Tetragonal Fe2SiGe3 from first principles

This crystal was modelled from FeSi2 (P4/mmm) by replacing 75% of the Si by Ge in an ordered pattern.

The geometry is from PBEsol (420 eV cutoff) under symmetry constraints. Values from the machine-learned potential SevenNet-l3i5 and r2SCAN follow a separate relaxation.

Computing times, on virtual CPUs of a shared AMD EPYC server
Method | k-points | One run
PBEsol | 11×11×11 | 2.7 min on 1 CPU
r2SCAN | 11×11×11 | 2.6 min on 1 CPU
SevenNet-l3i5 | n/a | under 1 s on 1 CPU
One run is the wall time to compute the 6-atom cell from scratch, at fixed geometry with those k-points, plus any analysis of its bands, orbitals and charges, which differs between methods.

The density of states is a broadened average over interpolated bands, and can be 20% or more from the value at the Fermi level itself. The spins were started parallel, and another order may lie lower.

data_Fe2SiGe3
_symmetry_space_group_name_H-M 'I4mm'
_symmetry_Int_Tables_number 107
_cell_length_a 3.928
_cell_length_b 3.928
_cell_length_c 10.573
_cell_angle_alpha 90
_cell_angle_beta 90
_cell_angle_gamma 90
loop_
_atom_site_label
_atom_site_fract_x
_atom_site_fract_y
_atom_site_fract_z
Ge1 0 0 0.1406
Ge2 0 0 0.6336
Si1 0 0 0.3711
Ge3 0 0 0.8623
Fe1 0 0.5 0.4962

Property | Method and value
Formation energy (eV/atom) | PBEsol gives −0.209, SevenNet-l3i5 gives −0.153
Spin moment per atom (μB) | PBEsol gives 0.05, r2SCAN gives 0.36
Volume per atom (Å³) | PBEsol gives 13.60, SevenNet-l3i5 gives 14.00
Bulk modulus (GPa) | PBEsol gives 151, SevenNet-l3i5 gives 138
Density of states within 0.4 eV of E_F (states/eV per atom) | PBEsol gives 0.52, r2SCAN gives 0.53
Shear modulus (GPa) | PBEsol gives 93, SevenNet-l3i5 gives 42
Debye temperature from elasticity (K) | PBEsol gives 495, SevenNet-l3i5 gives 340

It has no band gap in PBEsol, and the states at the Fermi level are mainly Fe d.

At 0 K, PBEsol finds no imaginary vibration at the zone centre, though r2SCAN finds it unstable against strain. Its PBEsol energy of mixing from FeSi2 and FeGe2 in the P4/mmm structure is +17 meV/atom.